Relaxed structures from a DFT study of interstitial Ta in Al2O3 (R-3c)

They can include metastable forms and reference structures, such as a clean host or a free molecule. Learned potentials proposed many of the starting structures, and made any amorphous part.

A periodic cell (Al76O114Ta, atomic moments summing to 0.7 μB), relaxed in r2SCAN:
191
Lattice="7.1392 9.6176 4.3319 11.8987 -1.3739 -4.3319 -4.7595 10.9915 -4.3319" pbc="T T T"
O 7.865 8.145 -7.595
O 5.474 9.615 -7.555
O 8.039 11.002 -7.569
Al 7.135 9.607 -6.729
Al 7.14 6.875 -6.267
Al 9.514 11.007 -6.258
Al 4.715 10.857 -6.189
O 8.85 4.47 -5.557
O 11.025 5.617 -5.489
O 6.237 5.48 -5.425
O 4.042 6.729 -5.415
O 8.801 6.867 -5.44
O 1.643 8.329 -5.414
O 6.411 8.336 -5.4
O 11.183 8.395 -5.425
O 3.814 9.541 -5.361
O 8.59 9.643 -5.413
O 6.394 10.839 -5.374
O 1.624 10.854 -5.389
O 11.167 10.898 -5.413
O 8.778 12.475 -5.415
O 6.209 13.724 -5.38
O 10.971 13.735 -5.416
O 8.775 14.994 -5.424
O 4.033 12.345 -5.226
Al 7.196 4.101 -4.651
Al 11.975 4.26 -4.634
Al -0.009 8.261 -4.596
Al 9.535 8.31 -4.58
Al 7.143 12.341 -4.56
Al 11.898 12.37 -4.564
Al 9.5 16.468 -4.582
Al 4.767 8.194 -4.549
Al 2.329 12.328 -4.528
Ta 9.512 2.74 -4.333
Al 4.788 5.46 -4.091
Al 9.534 5.627 -4.148
Al 2.386 9.594 -4.067
Al 7.133 9.603 -4.079
Al 11.914 9.629 -4.082
Al -2.39 9.662 -4.114
Al 9.516 13.729 -4.1
Al 11.879 17.789 -4.083
Al 11.841 1.388 -4.015
Al 4.746 13.719 -3.923
O 10.585 4.371 -3.365
O 12.634 2.885 -3.254
O 5.706 4.084 -3.253
O 7.893 5.34 -3.266
O 3.135 5.38 -3.256
O 12.719 5.438 -3.26
O 0.753 7.001 -3.275
O 10.261 7.049 -3.266
O 12.829 8.247 -3.252
O -1.437 8.315 -3.302
O 10.251 9.531 -3.253
O 7.871 13.614 -3.258
O 10.248 15.201 -3.251
O 15.021 15.259 -3.289
O 8.057 16.471 -3.27
O 12.824 16.456 -3.251
O 8.01 -0.128 -3.173
O 5.504 6.954 -3.249
O 3.319 8.224 -3.234
O 8.06 8.241 -3.241
O 0.734 9.526 -3.25
O 5.489 9.487 -3.229
O -1.666 11.127 -3.248
O 3.081 11.073 -3.202
O 7.87 11.093 -3.24
O 12.638 11.105 -3.239
O 5.691 12.346 -3.2
O 0.903 12.366 -3.228
O 10.443 12.364 -3.248
O -1.667 13.642 -3.249
O 3.085 13.615 -3.2
O 12.636 13.624 -3.248
O 5.491 15.224 -3.236
O 10.231 17.704 -3.238
O 10.186 1.023 -3.108
O 7.745 2.578 -2.976
Al -2.337 6.998 -2.475
Al 4.75 2.733 -2.397
Al 14.273 2.764 -2.408
Al 7.15 6.837 -2.412
Al 2.401 6.867 -2.411
Al 11.906 6.872 -2.421
Al -0.019 11.009 -2.397
Al 4.75 10.961 -2.39
Al 9.523 10.994 -2.402
Al 14.287 10.983 -2.352
Al 2.361 15.128 -2.409
Al 7.159 15.112 -2.429
Al 11.901 15.093 -2.405
Al 9.461 19.166 -2.38
Al 9.422 2.569 -2.034
Al 11.885 4.122 -1.979
Al 0.056 8.307 -1.95
Al 4.736 -0.003 -1.92
Al 2.388 4.131 -1.934
Al 7.118 4.071 -1.932
Al 4.777 8.238 -1.911
Al 9.508 8.243 -1.933
Al 14.268 8.235 -1.91
Al 7.155 12.344 -1.923
Al 11.9 12.343 -1.923
Al 2.357 12.361 -1.903
Al -0.007 16.479 -1.93
Al 4.766 16.511 -1.942
Al 9.535 16.464 -1.934
O -0.608 4.281 -1.349
O 4.002 1.483 -1.074
O 1.431 2.779 -1.078
O 4.029 4.011 -1.086
O 1.717 5.646 -1.1
O 6.418 5.584 -1.091
O 11.16 5.591 -1.099
O 15.923 5.576 -1.078
O 8.595 6.849 -1.099
O 3.873 6.875 -1.074
O 13.345 6.861 -1.078
O 6.418 8.121 -1.076
O 11.143 8.109 -1.085
O 15.914 8.057 -1.064
O 1.692 8.162 -1.1
O 4.044 9.73 -1.065
O 8.781 9.725 -1.083
O 13.456 9.668 -1.07
O 1.458 11.002 -1.062
O 6.218 10.983 -1.072
O 10.958 10.983 -1.08
O 4.026 12.248 -1.097
O 13.539 12.22 -1.077
O 8.795 12.251 -1.087
O 11.184 13.831 -1.082
O 1.645 13.859 -1.074
O 6.431 13.857 -1.132
O 3.825 15.126 -1.131
O 8.613 15.106 -1.103
O 1.646 16.379 -1.091
O 6.435 16.4 -1.13
O 4.028 17.987 -1.103
O 6.198 19.249 -1.097
O 6.18 2.729 -1.029
O 8.76 3.961 -1.015
O 15.587 10.734 -0.968
Al 4.77 13.753 -0.408
Al 9.512 5.483 -0.252
Al 2.383 17.87 -0.253
Al 2.349 1.404 -0.241
Al 4.771 5.487 -0.243
Al 16.638 9.48 -0.183
Al 2.389 9.631 -0.226
Al 7.138 9.612 -0.234
Al 11.834 9.584 -0.237
Al 9.535 13.733 -0.245
Al 4.741 2.748 0.246
Al 2.441 6.898 0.238
Al 7.138 6.869 0.234
Al 11.886 6.851 0.227
Al 9.504 10.995 0.243
Al 2.373 15.131 0.229
Al 7.187 15.145 0.196
Al 14.2 10.847 0.304
Al 4.763 10.998 0.252
O 5.484 15.126 0.898
O 5.515 12.519 1.017
O 8.096 13.753 1.03
O 5.481 4.231 1.087
O 3.317 5.498 1.082
O 8.057 5.497 1.072
O 5.495 6.755 1.083
O 10.232 6.751 1.065
O 12.585 8.32 1.1
O 3.133 8.373 1.086
O 7.859 8.36 1.076
O 5.681 9.632 1.1
O 10.403 9.607 1.075
O 12.56 10.835 1.101
O 3.116 10.89 1.1
O 7.858 10.897 1.092
O 10.247 12.47 1.087
O 3.307 13.748 1.05
Al 4.768 8.238 1.934
Al 9.501 8.244 1.911
Al 7.159 12.409 1.932
Al 4.852 13.91 2.037
Al 7.126 9.644 2.412
O 6.216 8.24 3.242
O 8.772 9.527 3.249
O 6.382 11.142 3.266

A periodic cell (Al76O114Ta, charge +2, atomic moments summing to 0.8 μB), relaxed in r2SCAN:
191
Lattice="7.1392 9.6176 4.3319 11.8987 -1.3739 -4.3319 -4.7595 10.9915 -4.3319" pbc="T T T"
O 7.871 8.126 -7.584
O 5.492 9.668 -7.573
O 8.101 10.957 -7.578
Al 7.157 9.603 -6.732
Al 7.122 6.883 -6.263
Al 9.531 10.996 -6.26
Al 4.761 10.924 -6.24
O 8.671 4.365 -5.401
O 6.178 5.529 -5.417
O 10.963 5.509 -5.438
O 4.015 6.764 -5.407
O 8.788 6.818 -5.422
O 1.648 8.352 -5.413
O 6.409 8.36 -5.411
O 11.172 8.363 -5.418
O 3.832 9.598 -5.404
O 8.595 9.636 -5.416
O 1.651 10.875 -5.418
O 6.409 10.882 -5.412
O 11.172 10.88 -5.421
O 4.041 12.429 -5.357
O 8.794 12.479 -5.418
O 10.98 13.739 -5.412
O 6.247 13.765 -5.356
O 8.806 15.006 -5.404
Al 6.997 4.164 -4.576
Al 11.997 4.222 -4.576
Al 4.758 8.239 -4.562
Al 0.001 8.251 -4.579
Al 9.524 8.303 -4.575
Al 2.354 12.348 -4.557
Al 7.167 12.35 -4.556
Al 11.891 12.363 -4.578
Al 9.521 16.488 -4.564
Ta 9.52 2.747 -4.322
Al 12.041 1.332 -4.086
Al 4.713 5.528 -4.086
Al 9.48 5.647 -4.101
Al -2.378 9.622 -4.1
Al 2.378 9.61 -4.084
Al 7.133 9.614 -4.088
Al 11.896 9.617 -4.099
Al 9.526 13.741 -4.084
Al 11.893 17.802 -4.087
Al 4.76 13.741 -3.892
O 10.367 1.129 -3.262
O 7.712 2.856 -3.275
O 10.473 4.271 -3.271
O -1.452 8.262 -3.259
O 10.248 9.521 -3.255
O -1.635 11.096 -3.256
O 12.612 11.099 -3.259
O 15.009 15.222 -3.251
O 8.063 16.487 -3.25
O 8.075 -0.014 -3.226
O 12.631 2.879 -3.227
O 5.631 4.15 -3.245
O 3.089 5.389 -3.247
O 7.85 5.392 -3.229
O 12.662 5.409 -3.247
O 0.728 6.985 -3.244
O 5.48 6.987 -3.244
O 10.257 7.029 -3.249
O 3.3 8.245 -3.24
O 12.826 8.249 -3.249
O 8.06 8.25 -3.248
O 0.731 9.508 -3.249
O 5.486 9.504 -3.249
O 3.098 11.099 -3.245
O 7.867 11.1 -3.247
O 0.921 12.368 -3.249
O 5.689 12.353 -3.218
O 10.438 12.365 -3.249
O -1.646 13.629 -3.249
O 3.094 13.627 -3.22
O 7.876 13.621 -3.246
O 12.624 13.625 -3.244
O 5.497 15.238 -3.22
O 10.246 15.224 -3.241
O 12.823 16.468 -3.248
O 10.246 17.741 -3.245
Al 4.742 2.745 -2.4
Al 14.298 2.75 -2.395
Al -2.381 6.936 -2.423
Al 2.38 6.88 -2.404
Al 7.127 6.89 -2.396
Al 11.901 6.889 -2.401
Al 0 10.99 -2.409
Al 4.75 10.965 -2.408
Al 9.521 10.992 -2.408
Al 14.228 10.965 -2.425
Al 2.362 15.134 -2.41
Al 7.166 15.118 -2.409
Al 11.887 15.109 -2.403
Al 9.51 19.216 -2.395
Al 9.524 2.726 -2.011
Al 4.759 -0.01 -1.927
Al 2.397 4.125 -1.93
Al 11.95 4.149 -1.906
Al 7.091 4.158 -1.911
Al 4.759 8.242 -1.921
Al 14.276 8.225 -1.93
Al 0.009 8.263 -1.936
Al 9.51 8.252 -1.926
Al 7.157 12.345 -1.92
Al 2.353 12.36 -1.921
Al 11.879 12.364 -1.936
Al -0.002 16.487 -1.923
Al 4.769 16.513 -1.922
Al 9.519 16.488 -1.922
O 4.049 1.481 -1.084
O 1.507 2.719 -1.087
O 6.225 2.749 -1.085
O -0.575 4.014 -1.056
O 4.036 4.01 -1.08
O 1.689 5.619 -1.085
O 6.399 5.621 -1.072
O 11.165 5.602 -1.085
O 15.93 5.592 -1.076
O 3.845 6.877 -1.076
O 8.594 6.871 -1.086
O 13.352 6.864 -1.082
O 1.651 8.134 -1.08
O 6.409 8.136 -1.081
O 11.159 8.123 -1.084
O 15.921 8.085 -1.083
O 4.028 9.728 -1.08
O 8.79 9.73 -1.088
O 13.515 9.705 -1.085
O 15.706 10.845 -1.061
O 1.456 10.991 -1.08
O 6.214 10.984 -1.081
O 10.971 10.989 -1.086
O 4.022 12.241 -1.109
O 13.547 12.235 -1.105
O 8.791 12.252 -1.08
O 11.165 13.85 -1.082
O 1.644 13.858 -1.083
O 6.425 13.851 -1.109
O 3.83 15.126 -1.111
O 8.598 15.111 -1.081
O 1.651 16.378 -1.083
O 6.42 16.379 -1.084
O 4.033 17.974 -1.082
O 6.218 19.233 -1.091
O 8.756 4.012 -1.029
Al 4.759 13.738 -0.437
Al 2.426 1.341 -0.245
Al 4.756 5.499 -0.232
Al 9.517 5.523 -0.228
Al 16.698 9.468 -0.229
Al 2.374 9.62 -0.242
Al 7.145 9.613 -0.245
Al 11.854 9.597 -0.245
Al 9.519 13.732 -0.242
Al 2.386 17.865 -0.244
Al 4.759 2.755 0.243
Al 2.425 6.891 0.246
Al 7.134 6.874 0.246
Al 11.904 6.867 0.243
Al 14.18 10.892 0.245
Al 4.762 10.964 0.229
Al 9.522 10.989 0.234
Al 2.351 15.129 0.225
Al 7.165 15.13 0.227
O 5.522 12.475 1.029
O 3.271 13.714 1.025
O 5.478 15.05 1.025
O 5.487 4.236 1.082
O 3.307 5.499 1.087
O 8.064 5.504 1.083
O 5.489 6.757 1.09
O 10.251 6.759 1.081
O 3.12 8.365 1.085
O 7.87 8.351 1.082
O 12.628 8.353 1.081
O 5.684 9.616 1.087
O 10.432 9.61 1.077
O 3.113 10.885 1.085
O 7.879 10.867 1.073
O 12.589 10.869 1.086
O 10.242 12.477 1.081
O 8.053 13.738 1.085
Al 4.768 8.236 1.927
Al 9.52 8.245 1.922
Al 7.187 12.33 1.912
Al 4.753 13.762 2.009
Al 7.151 9.597 2.397
O 6.219 8.237 3.249
O 8.798 9.499 3.244
O 6.428 11.096 3.229

A periodic cell (Al76O114Ta, charge +4, atomic moments summing to 0.8 μB), relaxed in r2SCAN:
191
Lattice="7.1392 9.6176 4.3319 11.8987 -1.3739 -4.3319 -4.7595 10.9915 -4.3319" pbc="T T T"
O 7.879 8.13 -7.57
O 5.503 9.738 -7.577
O 8.09 10.988 -7.58
Al 7.136 9.599 -6.722
Al 9.497 13.696 -6.321
Al 7.152 6.868 -6.243
Al 9.498 10.928 -6.207
Al 4.762 10.985 -6.243
O 8.806 4.225 -5.398
O 6.227 5.493 -5.407
O 10.986 5.498 -5.409
O 8.798 6.748 -5.404
O 4.043 6.767 -5.415
O 1.655 8.363 -5.405
O 6.415 8.352 -5.413
O 11.168 8.363 -5.41
O 3.837 9.623 -5.421
O 8.59 9.591 -5.401
O 1.651 10.891 -5.414
O 6.418 10.876 -5.413
O 11.156 10.9 -5.419
O 4.033 12.48 -5.411
O 6.234 13.721 -5.412
O 8.796 12.413 -5.319
O 10.993 13.749 -5.313
O 8.739 15.001 -5.337
Al 7.147 4.116 -4.575
Al 11.772 4.111 -4.575
Al 9.515 8.228 -4.556
Al 0.004 8.254 -4.584
Al 4.769 8.257 -4.594
Al 2.4 12.359 -4.578
Al 7.115 12.34 -4.529
Al 11.924 12.348 -4.534
Al 9.515 16.506 -4.539
Al 11.828 1.296 -4.06
Al 4.79 5.513 -4.115
Al 9.497 5.501 -4.079
Al -2.378 9.587 -4.079
Al 2.379 9.643 -4.104
Al 7.141 9.61 -4.078
Al 11.875 9.617 -4.081
Al 4.755 13.746 -4.077
Al 11.908 17.87 -4.049
Al 9.523 13.733 -3.871
O 12.75 2.756 -3.257
O 3.097 5.422 -3.318
O 12.851 8.218 -3.272
O 3.325 8.281 -3.268
O 3.097 13.636 -3.257
O -1.656 13.723 -3.256
O 12.826 16.488 -3.252
O 10.25 17.754 -3.252
O 8.066 0.001 -3.249
O 10.235 1.258 -3.232
O 7.854 2.857 -3.236
O 5.654 4.131 -3.224
O 10.441 4.076 -3.24
O 12.513 5.319 -3.209
O 7.865 5.375 -3.245
O 0.739 6.956 -3.229
O 5.495 6.989 -3.246
O 10.242 6.973 -3.238
O -1.45 8.234 -3.24
O 8.062 8.241 -3.237
O 0.729 9.504 -3.246
O 5.492 9.518 -3.244
O 10.245 9.495 -3.24
O -1.645 11.12 -3.242
O 3.106 11.112 -3.247
O 7.854 11.091 -3.228
O 12.627 11.091 -3.244
O 10.451 12.345 -3.198
O 0.928 12.354 -3.243
O 5.674 12.37 -3.24
O 7.851 13.625 -3.206
O 12.641 13.618 -3.237
O 5.48 15.232 -3.246
O 10.257 15.244 -3.215
O 15.009 15.225 -3.239
O 8.062 16.503 -3.244
Al 2.413 6.937 -2.531
Al 4.796 2.703 -2.447
Al 9.495 2.729 -2.386
Al -2.389 6.86 -2.402
Al 7.15 6.871 -2.413
Al 11.86 6.906 -2.369
Al 0.006 10.989 -2.399
Al 4.752 11.003 -2.408
Al 9.508 10.964 -2.397
Al 14.279 11.014 -2.403
Al 2.402 15.118 -2.395
Al 7.119 15.133 -2.405
Al 11.929 15.116 -2.407
Al 9.523 19.245 -2.409
Al 2.387 4.121 -2.296
Al -0.037 8.258 -1.95
Al 4.8 8.279 -1.962
Al 4.766 -0.013 -1.923
Al 7.161 4.12 -1.937
Al 9.506 8.243 -1.91
Al 14.286 8.301 -1.875
Al 11.912 12.346 -1.907
Al 2.388 12.393 -1.934
Al 7.113 12.36 -1.906
Al 16.642 12.361 -1.929
Al 0.047 16.457 -1.864
Al 4.757 16.494 -1.91
Al 9.528 16.513 -1.915
Al 11.833 4.149 -1.84
O 4.036 1.514 -1.069
O 1.589 2.809 -1.063
O 6.187 2.772 -1.078
O -0.708 3.974 -1.069
O 8.799 4.007 -1.079
O 6.447 5.602 -1.093
O 11.151 5.63 -1.056
O 15.907 5.583 -1.12
O 3.87 6.824 -1.15
O 8.594 6.874 -1.072
O 13.374 6.86 -1.125
O 6.402 8.127 -1.063
O 11.172 8.136 -1.078
O 15.946 8.13 -1.06
O 1.653 8.161 -1.138
O 4.02 9.723 -1.076
O 8.786 9.725 -1.066
O 13.546 9.742 -1.075
O 1.434 11.037 -1.096
O 6.208 10.989 -1.063
O 10.976 10.978 -1.072
O 15.743 10.987 -1.078
O 8.781 12.238 -1.099
O 4.025 12.252 -1.081
O 13.554 12.252 -1.07
O 1.645 13.864 -1.089
O 6.398 13.857 -1.076
O 11.188 13.856 -1.107
O 3.838 15.117 -1.079
O 8.588 15.129 -1.107
O 1.668 16.381 -1.076
O 6.411 16.383 -1.073
O 4.035 17.975 -1.069
O 6.217 19.246 -1.068
O 3.893 4.079 -1.045
O 1.652 5.439 -1.023
Al 9.52 13.739 -0.426
Al 4.88 5.504 -0.273
Al 2.372 9.77 -0.274
Al 2.404 1.271 -0.24
Al 9.501 5.502 -0.219
Al 7.137 9.619 -0.235
Al 11.898 9.615 -0.232
Al 16.645 9.614 -0.227
Al 4.749 13.743 -0.243
Al 2.397 17.859 -0.218
Al 2.372 4.051 0.023
Al 7.164 6.89 0.244
Al 4.769 10.998 0.245
Al 9.526 10.969 0.229
Al 14.286 10.988 0.243
Al 7.112 15.12 0.221
Al 4.842 2.701 0.26
Al 11.884 6.875 0.269
Ta 2.438 7.005 0.344
Al 2.387 15.115 0.253
O 10.293 12.475 1.019
O 8.04 13.716 1.027
O 5.475 4.24 1.075
O 3.188 5.27 1.147
O 8.048 5.507 1.09
O 5.427 6.737 1.073
O 10.24 6.761 1.098
O 7.865 8.363 1.097
O 12.632 8.35 1.083
O 3.234 8.489 1.135
O 5.704 9.635 1.107
O 10.445 9.621 1.102
O 3.104 10.908 1.082
O 7.894 10.904 1.112
O 12.639 10.861 1.088
O 5.474 12.478 1.089
O 3.303 13.745 1.089
O 5.493 14.996 1.102
Al 9.524 8.238 1.932
Al 7.093 12.362 1.893
Al 4.86 8.27 2.005
Al 7.167 9.624 2.407
O 6.235 8.243 3.263
O 8.793 9.493 3.252
O 6.448 11.113 3.263

A periodic cell (Al76O114Ta, charge +5), relaxed in r2SCAN:
191
Lattice="7.1392 9.6176 4.3319 11.8987 -1.3739 -4.3319 -4.7595 10.9915 -4.3319" pbc="T T T"
O 5.542 9.721 -7.653
O 7.886 8.115 -7.575
O 8.041 11.001 -7.558
Al 7.184 9.573 -6.784
Al 4.77 10.971 -6.644
Al 7.148 6.861 -6.253
Al 9.547 10.99 -6.274
O 8.798 4.24 -5.4
O 6.22 5.511 -5.397
O 10.977 5.501 -5.415
O 4.035 6.746 -5.413
O 8.791 6.77 -5.411
O 1.691 8.361 -5.403
O 6.416 8.394 -5.398
O 11.174 8.36 -5.412
O 3.97 9.68 -5.401
O 8.567 9.65 -5.409
O 1.665 10.828 -5.411
O 11.189 10.881 -5.419
O 6.267 10.964 -5.38
O 4.01 12.315 -5.375
O 8.831 12.474 -5.428
O 6.218 13.693 -5.438
O 10.977 13.746 -5.405
O 8.779 14.994 -5.394
Al 7.142 4.134 -4.598
Al 11.913 4.136 -4.597
Al 4.782 8.14 -4.579
Al -0.01 8.239 -4.56
Al 9.54 8.241 -4.581
Al 2.231 12.326 -4.608
Al 7.284 12.36 -4.596
Al 11.885 12.374 -4.553
Al 9.519 16.488 -4.568
Al 4.743 10.926 -4.329
Al 11.942 1.386 -4.123
Al 4.763 5.47 -4.081
Al 9.518 5.526 -4.104
Al 2.308 9.532 -4.064
Al -2.366 9.617 -4.087
Al 7.222 9.573 -4.073
Al 11.894 9.626 -4.078
Al 9.553 13.764 -4.086
Al 11.907 17.836 -4.108
Ta 4.761 13.887 -4.038
O 8.041 -0.027 -3.309
O 10.245 1.287 -3.325
O 10.236 9.519 -3.26
O 5.484 9.645 -3.253
O 3.232 11.024 -3.271
O 7.838 11.122 -3.252
O 12.624 11.113 -3.253
O 7.815 13.608 -3.256
O 7.873 2.835 -3.231
O 12.624 2.864 -3.233
O 5.687 4.111 -3.245
O 10.459 4.156 -3.25
O 3.124 5.386 -3.235
O 7.872 5.378 -3.237
O 12.628 5.396 -3.242
O 0.746 6.993 -3.245
O 5.497 7.011 -3.244
O 10.245 6.991 -3.244
O -1.449 8.244 -3.249
O 8.068 8.237 -3.244
O 3.339 8.25 -3.248
O 12.814 8.251 -3.241
O 0.72 9.506 -3.234
O -1.655 11.104 -3.239
O 5.539 12.236 -3.249
O 0.957 12.335 -3.237
O 10.431 12.376 -3.244
O -1.648 13.622 -3.246
O 3.057 13.609 -3.227
O 12.624 13.632 -3.236
O 10.249 15.235 -3.236
O 15.015 15.224 -3.244
O 5.596 15.3 -3.192
O 8.08 16.498 -3.226
O 12.829 16.495 -3.228
O 10.272 17.772 -3.225
Al 9.549 2.785 -2.597
Al 4.748 2.735 -2.406
Al 14.291 2.749 -2.413
Al -2.372 6.882 -2.408
Al 2.379 6.853 -2.388
Al 7.146 6.875 -2.403
Al 11.892 6.887 -2.411
Al -0.019 10.973 -2.387
Al 9.547 10.998 -2.394
Al 14.259 11.011 -2.408
Al 11.908 15.11 -2.401
Al 9.47 19.225 -2.448
Al 7.25 15.135 -2.319
Al 2.333 15.19 -2.337
Al 7.082 4.142 -1.973
Al 11.944 4.166 -1.963
Al 4.737 10.952 -2.001
Al 4.738 -0.01 -1.937
Al 2.398 4.122 -1.908
Al 0.004 8.238 -1.909
Al 4.736 8.183 -1.871
Al 14.254 8.237 -1.909
Al 9.528 8.279 -1.94
Al 11.898 12.374 -1.911
Al 16.67 12.392 -1.916
Al -0.019 16.494 -1.909
Al 9.549 16.49 -1.925
Al 4.769 16.55 -1.853
Al 2.304 12.385 -1.825
Al 7.216 12.357 -1.843
O 4.061 1.477 -1.063
O 1.474 2.746 -1.075
O 6.243 2.756 -1.073
O -0.716 4.019 -1.079
O 4.049 4 -1.071
O 8.797 4.025 -1.114
O 1.659 5.603 -1.076
O 6.417 5.615 -1.079
O 11.153 5.592 -1.065
O 15.925 5.606 -1.068
O 3.833 6.845 -1.069
O 8.571 6.923 -1.098
O 13.345 6.864 -1.066
O 1.661 8.127 -1.082
O 11.161 8.125 -1.08
O 15.922 8.116 -1.106
O 6.396 8.159 -1.092
O 8.785 9.749 -1.095
O 13.539 9.735 -1.08
O 1.476 10.969 -1.081
O 10.982 10.993 -1.081
O 15.731 11.008 -1.106
O 8.825 12.264 -1.072
O 13.553 12.26 -1.077
O 6.394 13.831 -1.113
O 1.645 13.881 -1.068
O 11.181 13.855 -1.07
O 3.855 15.114 -1.117
O 8.62 15.112 -1.065
O 1.65 16.392 -1.071
O 6.429 16.369 -1.065
O 4.025 17.991 -1.074
O 6.224 19.227 -1.08
O 4.038 9.676 -0.99
O 6.234 11.023 -1.007
O 3.981 12.271 -1.032
Al 16.664 9.613 -0.443
Al 9.523 5.696 -0.26
Al 2.396 1.369 -0.246
Al 4.759 5.483 -0.225
Al 2.356 9.589 -0.197
Al 7.166 9.609 -0.211
Al 11.888 9.617 -0.248
Al 9.547 13.742 -0.213
Al 4.76 13.763 -0.201
Al 2.38 17.869 -0.226
Al 7.112 6.878 0.247
Al 11.921 6.875 0.245
Al 14.247 10.991 0.213
Al 4.743 2.763 0.254
Al 2.383 6.862 0.256
Al 9.533 10.994 0.253
Al 2.37 15.124 0.284
Al 7.156 15.123 0.29
Al 4.764 10.984 0.457
O 5.498 4.227 1.096
O 3.305 5.492 1.095
O 8.106 5.466 1.055
O 5.488 6.747 1.089
O 10.254 6.771 1.093
O 3.096 8.346 1.101
O 7.873 8.343 1.083
O 12.613 8.355 1.083
O 5.697 9.6 1.123
O 10.443 9.62 1.087
O 3.094 10.881 1.12
O 7.883 10.872 1.085
O 12.636 10.872 1.103
O 5.497 12.495 1.111
O 10.252 12.477 1.097
O 8.072 13.741 1.083
O 3.306 13.755 1.086
O 5.495 15.008 1.083
Al 4.752 8.22 1.931
Al 9.52 8.267 1.932
Al 7.173 12.368 1.92
Al 7.158 9.598 2.419
O 6.434 11.109 3.217
O 6.219 8.232 3.254
O 8.799 9.507 3.259

A periodic cell (Al32O48Ta, charge +4, atomic moments summing to 0.8 μB), relaxed in r2SCAN:
81
Lattice="-4.7595 -8.2436 0 -9.5189 0 0 -4.7595 -2.7479 -8.6638" pbc="T T T"
Al -9.526 -2.753 -8.507
Al -14.268 -8.183 -8.393
Al -9.526 -8.249 -8.421
Al -7.099 -4.176 -8.393
Al -11.971 -4.144 -8.392
O -15.946 -8.33 -7.653
O -11.006 -5.524 -7.653
O -6.389 -2.647 -7.652
O -13.407 -9.644 -7.58
O -8.602 -9.633 -7.59
O -11.187 -8.358 -7.591
O -13.565 -6.752 -7.554
O -8.791 -6.756 -7.591
O -6.212 -5.5 -7.553
O -13.561 -4.25 -7.553
O -8.796 -4.192 -7.582
O -11.137 -2.666 -7.579
Al -11.929 -6.866 -6.727
Al -7.128 -6.861 -6.727
Al -4.765 -2.778 -6.727
Al -16.785 -9.554 -6.274
Al -11.789 -9.554 -6.274
Al -9.525 -5.639 -6.275
Al -14.287 -5.501 -6.142
Ta -9.528 -2.752 -5.95
O -10.189 -9.743 -5.453
O -7.904 -8.077 -5.453
O -10.487 -6.929 -5.453
O -15.217 -9.478 -5.383
O -12.664 -8.167 -5.42
O -15.225 -6.854 -5.378
O -12.644 -5.639 -5.378
O -7.886 -5.575 -5.42
O -10.378 -4.322 -5.384
O -5.47 -4.011 -5.378
O -12.789 -2.763 -5.42
O -7.747 -2.707 -5.384
Al -9.527 -8.25 -4.696
Al -14.289 -8.198 -4.506
Al -11.949 -4.155 -4.505
Al -7.102 -4.15 -4.506
Al -11.916 -6.874 -4.096
Al -7.141 -6.867 -4.096
Al -4.762 -2.762 -4.096
O -10.984 -8.263 -3.295
O -8.81 -6.979 -3.295
O -4.026 -1.258 -3.295
O -6.264 -8.22 -3.167
O -13.551 -6.986 -3.227
O -11.182 -5.436 -3.168
O -6.421 -5.393 -3.228
O -8.572 -4.149 -3.196
O -3.848 -4.123 -3.227
O -11.211 -2.881 -3.195
O -6.373 -2.844 -3.168
O -8.795 -1.227 -3.195
Al -9.525 -2.752 -2.659
Al -9.503 -5.538 -2.435
Al -4.767 -5.501 -2.417
Al -2.432 -1.381 -2.435
Al -7.126 -1.34 -2.434
Al -9.527 -8.248 -2.212
Al -14.27 -8.193 -1.9
Al -7.106 -4.169 -1.901
Al -11.963 -4.14 -1.9
O -10.212 -4.154 -1.157
O -7.975 -2.649 -1.159
O -10.395 -1.461 -1.157
O -12.606 -8.373 -1.055
O -5.477 -6.754 -1.075
O -12.848 -5.489 -1.076
O -8.093 -5.52 -1.057
O -5.496 -4.262 -1.075
O -3.121 -2.611 -1.056
O -8.005 -8.328 -1.009
O -10.221 -6.895 -1.008
O -5.595 -1.285 -1.009
Al -11.974 -6.831 -0.253
Al -7.076 -6.838 -0.254
Al -4.772 -2.833 -0.253
Al -9.526 -2.753 -0.059
